Relaxed structures: V2O5

Sheets with different numbers of (001) layers were taken from layered V2O5, stacked as in the bulk. Each sheet stands free in vacuum, and its atoms and in-plane lattice relaxed.

V2O5 (P21/m), relaxed in PBE+D3(BJ):
{"group": "P2_1/m", "cell": {"a": 6.316, "b": 3.547, "c": 7.27, "beta": 90.03}, "sites": [["O", "2e", 0.0384, 0.75, 0.2953], ["O", "2e", 0.147, 0.25, 0.0333], ["O", "2e", 0.2607, 0.75, 0.8091], ["O", "2e", 0.318, 0.25, 0.5147], ["O", "2e", 0.4393, 0.75, 0.1761], ["V", "2e", 0.1961, 0.75, 0.0995], ["V", "2e", 0.2554, 0.25, 0.724]]}

A sheet of V2O5 (P21/m), 1 layer, relaxed in PBE+D3(BJ):
14
Lattice="3.5376 0 0 0 6.3075 0 0 0 20.0555" pbc="T T F"
O 2.653 2.028 6.485
O 2.653 6.064 7.868
V 2.653 1.623 8.002
O 0.884 1.651 8.629
O 2.653 3.545 8.733
V 2.653 5.081 9.295
O 0.884 5.386 9.788
O 2.653 0.921 10.268
V 0.884 1.226 10.76
O 0.884 2.762 11.323
O 2.653 4.656 11.427
V 0.884 4.685 12.054
O 0.884 0.244 12.188
O 0.884 4.28 13.571

A sheet of V2O5 (P21/m), 2 layers, relaxed in PBE+D3(BJ):
28
Lattice="3.5432 0 0 0 6.3083 0 0 0 27.3252" pbc="T T F"
O 2.657 2.028 6.477
O 2.657 6.059 7.855
V 2.657 1.617 7.993
O 0.886 1.646 8.617
O 2.657 3.54 8.724
V 2.657 5.077 9.285
O 0.886 5.381 9.772
O 2.657 0.921 10.252
V 0.886 1.232 10.739
O 0.886 2.768 11.295
O 2.657 4.66 11.407
V 0.886 4.691 12.027
O 0.886 0.24 12.163
O 0.886 4.298 13.549
O 2.657 2.006 13.776
O 2.657 6.064 15.162
V 2.657 1.614 15.298
O 0.886 1.644 15.918
O 2.657 3.536 16.03
V 2.657 5.072 16.586
O 0.886 5.383 17.073
O 2.657 0.923 17.553
V 0.886 1.227 18.041
O 0.886 2.764 18.601
O 2.657 4.658 18.708
V 0.886 4.688 19.333
O 0.886 0.245 19.47
O 0.886 4.276 20.848
